Relaxed structures: KLiTe

Biaxial strain was applied to KLiTe in the (001) plane. Positive strain is tensile. The atoms and the rest of the lattice relaxed, so that the only stress is the imposed one.

KLiTe (P4/nmm), relaxed in rev-vdW-DF2 (CP2K):
{"group": "P4/nmm", "origin": 2, "cell": {"a": 4.768, "c": 7.755}, "sites": [["K", "2c", 0.25, 0.25, 0.3401], ["Li", "2a", 0.25, 0.75, 0], ["Te", "2c", 0.25, 0.25, 0.7978]]}

KLiTe (P4/nmm), -1.5% biaxial strain in the (001) plane, relaxed in PBEsol (VASP):
{"group": "P4/nmm", "origin": 2, "cell": {"a": 4.706, "c": 7.76}, "sites": [["K", "2c", 0.25, 0.25, 0.3384], ["Li", "2a", 0.25, 0.75, 0], ["Te", "2c", 0.25, 0.25, 0.7994]]}

KLiTe (P4/nmm), -1.5% biaxial strain in the (001) plane, relaxed in LDA (GPAW):
{"group": "P4/nmm", "origin": 2, "cell": {"a": 4.615, "c": 7.597}, "sites": [["K", "2c", 0.25, 0.25, 0.3391], ["Li", "2a", 0.25, 0.75, 0], ["Te", "2c", 0.25, 0.25, 0.7969]]}

KLiTe (P4/nmm), -1.5% biaxial strain in the (001) plane, relaxed in r2SCAN+D3(BJ) (GPAW):
{"group": "P4/nmm", "origin": 2, "cell": {"a": 4.718, "c": 7.735}, "sites": [["K", "2c", 0.25, 0.25, 0.3392], ["Li", "2a", 0.25, 0.75, 0], ["Te", "2c", 0.25, 0.25, 0.7977]]}

KLiTe (P4/nmm), -1.5% biaxial strain in the (001) plane, relaxed in rev-vdW-DF2 (CP2K):
{"group": "P4/nmm", "origin": 2, "cell": {"a": 4.696, "c": 7.858}, "sites": [["K", "2c", 0.25, 0.25, 0.343], ["Li", "2a", 0.25, 0.75, 0], ["Te", "2c", 0.25, 0.25, 0.7969]]}

KLiTe (P4/nmm), +1.5% biaxial strain in the (001) plane, relaxed in PBEsol (VASP):
{"group": "P4/nmm", "origin": 2, "cell": {"a": 4.849, "c": 7.55}, "sites": [["K", "2c", 0.25, 0.25, 0.3327], ["Li", "2a", 0.25, 0.75, 0], ["Te", "2c", 0.25, 0.25, 0.8022]]}

KLiTe (P4/nmm), +1.5% biaxial strain in the (001) plane, relaxed in LDA (GPAW):
{"group": "P4/nmm", "origin": 2, "cell": {"a": 4.756, "c": 7.384}, "sites": [["K", "2c", 0.25, 0.25, 0.3324], ["Li", "2a", 0.25, 0.75, 0], ["Te", "2c", 0.25, 0.25, 0.7996]]}

KLiTe (P4/nmm), +1.5% biaxial strain in the (001) plane, relaxed in r2SCAN+D3(BJ) (GPAW):
{"group": "P4/nmm", "origin": 2, "cell": {"a": 4.862, "c": 7.535}, "sites": [["K", "2c", 0.25, 0.25, 0.3329], ["Li", "2a", 0.25, 0.75, 0], ["Te", "2c", 0.25, 0.25, 0.8001]]}

KLiTe (P4/nmm), +1.5% biaxial strain in the (001) plane, relaxed in rev-vdW-DF2 (CP2K):
{"group": "P4/nmm", "origin": 2, "cell": {"a": 4.839, "c": 7.654}, "sites": [["K", "2c", 0.25, 0.25, 0.3372], ["Li", "2a", 0.25, 0.75, 0], ["Te", "2c", 0.25, 0.25, 0.799]]}

KLiTe (P4/nmm), +3% biaxial strain in the (001) plane, relaxed in PBEsol (VASP):
{"group": "P4/nmm", "origin": 2, "cell": {"a": 4.921, "c": 7.456}, "sites": [["K", "2c", 0.25, 0.25, 0.3304], ["Li", "2a", 0.25, 0.75, 0], ["Te", "2c", 0.25, 0.25, 0.8039]]}

KLiTe (P4/nmm), +3% biaxial strain in the (001) plane, relaxed in LDA (GPAW):
{"group": "P4/nmm", "origin": 2, "cell": {"a": 4.826, "c": 7.289}, "sites": [["K", "2c", 0.25, 0.25, 0.3297], ["Li", "2a", 0.25, 0.75, 0], ["Te", "2c", 0.25, 0.25, 0.8013]]}

KLiTe (P4/nmm), +3% biaxial strain in the (001) plane, relaxed in r2SCAN+D3(BJ) (GPAW):
{"group": "P4/nmm", "origin": 2, "cell": {"a": 4.934, "c": 7.445}, "sites": [["K", "2c", 0.25, 0.25, 0.3305], ["Li", "2a", 0.25, 0.75, 0], ["Te", "2c", 0.25, 0.25, 0.8017]]}

KLiTe (P4/nmm), +3% biaxial strain in the (001) plane, relaxed in rev-vdW-DF2 (CP2K):
{"group": "P4/nmm", "origin": 2, "cell": {"a": 4.911, "c": 7.552}, "sites": [["K", "2c", 0.25, 0.25, 0.3343], ["Li", "2a", 0.25, 0.75, 0], ["Te", "2c", 0.25, 0.25, 0.8004]]}

KLiTe (P4/nmm), +3% biaxial strain in the (001) plane, other dimensions held, relaxed in PBEsol (VASP):
{"group": "P4/nmm", "origin": 2, "cell": {"a": 4.921, "c": 7.653}, "sites": [["K", "2c", 0.25, 0.25, 0.3312], ["Li", "2a", 0.25, 0.75, 0], ["Te", "2c", 0.25, 0.25, 0.8041]]}

KLiTe (P4/nmm), +3% biaxial strain in the (001) plane, other dimensions held, relaxed in LDA (GPAW):
{"group": "P4/nmm", "origin": 2, "cell": {"a": 4.826, "c": 7.488}, "sites": [["K", "2c", 0.25, 0.25, 0.3315], ["Li", "2a", 0.25, 0.75, 0], ["Te", "2c", 0.25, 0.25, 0.8014]]}

KLiTe (P4/nmm), +3% biaxial strain in the (001) plane, other dimensions held, relaxed in r2SCAN+D3(BJ) (GPAW):
{"group": "P4/nmm", "origin": 2, "cell": {"a": 4.934, "c": 7.633}, "sites": [["K", "2c", 0.25, 0.25, 0.332], ["Li", "2a", 0.25, 0.75, 0], ["Te", "2c", 0.25, 0.25, 0.8018]]}

KLiTe (P4/nmm), +3% biaxial strain in the (001) plane, other dimensions held, relaxed in rev-vdW-DF2 (CP2K):
{"group": "P4/nmm", "origin": 2, "cell": {"a": 4.911, "c": 7.754}, "sites": [["K", "2c", 0.25, 0.25, 0.3365], ["Li", "2a", 0.25, 0.75, 0], ["Te", "2c", 0.25, 0.25, 0.8004]]}
